TaNb3Au2 (Amm2)

This crystal was built from Ta2Au (Fmmm) by replacing 75% of the Ta by Mo in an ordered pattern, then replacing Mo by Nb.

How was it computed?
Structure relaxed by r2SCAN in our DFT code. Relaxed separately: the hybrid HSE06 (our DFT code), PBEsol (our DFT code) and the machine-learned potential PET-OMAD-S.

Computing times, on virtual CPUs of a shared AMD EPYC server
Method | k-points | One run
r2SCAN (our DFT code) | 11×9×9 | 2.3 min on 1 CPU
PBEsol (our DFT code) | 11×9×9 | 78 s on 1 CPU
r2SCAN+D3(BJ)-ATM+SOC (our DFT code) | 11×9×9 | 3.2 min on 2 CPUs
MS-PBEl (VASP) | 11×9×9 | not given
HSE06 (our DFT code) | 9×7×7 | 77 s on 6 CPUs
HISS (our DFT code) | 9×7×7 | 88 s on 6 CPUs
PET-OMAD-S | n/a | under 1 s on 1 CPU
One run is the wall time to compute the 6-atom cell from scratch, at fixed geometry with those k-points, plus any analysis of its bands, orbitals and charges, which differs between methods.

HSE06 tends to make a metal's bands too wide and its moments too large, so a GGA is often nearer to measurement. The density of states is a broadened average over interpolated bands, and can be 20% or more from the value at the Fermi level itself.

Where are the atoms?
The crystal is orthorhombic (Amm2). Its primitive cell in fractional coordinates:
a, b, c = 3.634, 4.289, 7.105 Å; α, β, γ = 107.57°, 90°, 90°
Nb 0.5 0.1669 0.3338
Nb 0 0.6662 0.3325
Nb 0 0.3343 0.6686
Ta 0.5 0.8335 0.667
Au 0 0.9986 0.9971
Au 0.5 0.5005 0.0009

What is known of its stability?
At 0 K, r2SCAN finds no imaginary vibration at the zone centre.

What does the calculation predict?
Property | r2SCAN | HSE06 | PBEsol | PET-OMAD-S
Formation energy (eV/atom) | −0.149 | −0.150 | −0.152 | −0.118
Volume per atom (Å³) | 17.60 | 17.49 | 17.17 | 17.18
Bulk modulus (GPa) | n/a | 187 | 196 | 180
Density of states at E_F (states/eV per atom) | 0.62 | 0.48 | 0.63 | n/a
Shear modulus (GPa) | n/a | n/a | 55 | 48
Debye temperature from elasticity (K) | n/a | n/a | 260 | 244
Highest phonon at Γ (cm⁻¹) | 248 | 259 | 246 | 218

It has no band gap in r2SCAN. It has none in HSE06 or HISS either.